Relaxed structures: W2Ti2Si3Ge

In W2Ti2Si3Ge, every W atom was replaced by Mo or Ta. Each began in the structure of W2Ti2Si3Ge, and the atoms and the lattice relaxed within its symmetry.

Ta2Ti2Si3Ge (Pm), held on the lattice of W2Ti2Si3Ge, relaxed in PBEsol (VASP):
{"group": "Pm", "cell": {"a": 5.105, "b": 2.951, "c": 7.878, "beta": 90.01}, "sites": [["Ge", "1b", 0.8827, 0.5, 0.7567], ["Si", "1a", 0.3497, 0, 0.7543], ["Si", "1a", 0.385, 0, 0.2448], ["Si", "1b", 0.8447, 0.5, 0.2442], ["Ta", "1a", 0.0346, 0, 0.4885], ["Ta", "1b", 0.5316, 0.5, 0.5066], ["Ti", "1a", 0.0361, 0, 0.0117], ["Ti", "1b", 0.5297, 0.5, 0.9932]]}
